Tetragonal VOsPt2 from first principles

This crystal was modelled from VFePt2 (P4/mmm) by replacing Fe by Os.

r2SCAN: meta-GGA DFT (our DFT code), gave the structure
PBEsol: plane-wave DFT (our DFT code), relaxed for itself
rev-vdW-DF2+SOC: plane-wave DFT (VASP), at the r2SCAN geometry
PET-OMat-S: machine-learned potential, relaxed for itself

Computing times, on virtual CPUs of a shared AMD EPYC server
Method | k-points | One run
r2SCAN (our DFT code) | 10×10×10 | 71 s on 1 CPU
r2SCAN (VASP) | 10×10×10 | not given
PBEsol (our DFT code) | 10×10×10 | 43 s on 1 CPU
rev-vdW-DF2+SOC (VASP) | 10×10×10 | not given
MS0 (VASP) | 10×10×10 | not given
r2SCAN+rVV10 (our DFT code) | 10×10×10 | 50 s on 1 CPU
PET-OMat-S | n/a | under 1 s on 1 CPU
PBEsol+DMFT (w2dynamics) | 16×16×16 | not given
One run is the wall time to compute the 4-atom cell from scratch, at fixed geometry with those k-points, plus any analysis of its bands, orbitals and charges, which differs between methods. DMFT's k-points and times are for primitive cells, which can have fewer atoms, and one run covers its bands and all the iterations of its loop.

r2SCAN tends to overstate a metal's moments. The density of states is a broadened average over interpolated bands, and can be 20% or more from the value at the Fermi level itself. The spins were started parallel, and another order may lie lower.

Property | r2SCAN | PBEsol | rev-vdW-DF2+SOC | PET-OMat-S
Formation energy (eV/atom) | −0.341 | −0.307 | n/a | −0.297
Spin moment per atom (μB) | 0.13 | 0.07 | 0.07 | n/a
Volume per atom (Å³) | 14.31 | 14.06 | n/a | 14.56
Bulk modulus (GPa) | n/a | 315 | n/a | 271
Density of states at E_F (states/eV per atom) | 0.67 | 0.89 | 0.94 | n/a
Shear modulus (GPa) | n/a | 179 | n/a | 150
Debye temperature from elasticity (K) | n/a | 425 | n/a | 391
Highest phonon at Γ (cm⁻¹) | 208 | 206 | n/a | 200

It has no band gap in r2SCAN, and the states at the Fermi level are mainly Pt d, Os d and V d. The hybrid HSE06 in our DFT code has no result, as its electronic state failed the program's own checks. The hybrid HSE12 in our DFT code has no result, as its electronic state failed the program's own checks. Dynamical mean-field theory (PBEsol+DMFT in w2dynamics; U = 4.9 eV and J = 0.64 eV on V d) describes the paramagnet at 600 K. Such results depend on U and J. The paramagnet is a Fermi liquid. It has a mass enhancement of 1.3 and no large unscreened d moment.

At 0 K, r2SCAN finds no imaginary vibration at the zone centre.

The crystal is tetragonal, P4/mmm (No. 123), with a = 3.791 Å, c = 3.982 Å. Its sites are V 1a (0, 0, 0); Os 1c (1/2, 1/2, 0); Pt 2e (0, 1/2, 1/2).